Relaxed structures: Ga4As3Sb

In Ga4As3Sb, every Ga atom was replaced by Al or In. Each began in the structure of Ga4As3Sb, and the atoms and the lattice relaxed within its symmetry.

Al4As3Sb (Cm), held on the lattice of Ga4As3Sb, relaxed in PBEsol (VASP):
{"group": "Cm", "cell": {"a": 15.157, "b": 4.074, "c": 7.048, "beta": 117.66}, "sites": [["Al", "2a", 0.0006, 0, 0.6637], ["Al", "2a", 0.2497, 0.5, 0.0707], ["Al", "2a", 0.259, 0, 0.6063], ["Al", "2a", 0.491, 0, 0.1596], ["As", "2a", 0.1866, 0, 0.852], ["As", "2a", 0.4332, 0.5, 0.2665], ["As", "2a", 0.4421, 0, 0.7736], ["Sb", "2a", 0.1859, 0.5, 0.3556]]}
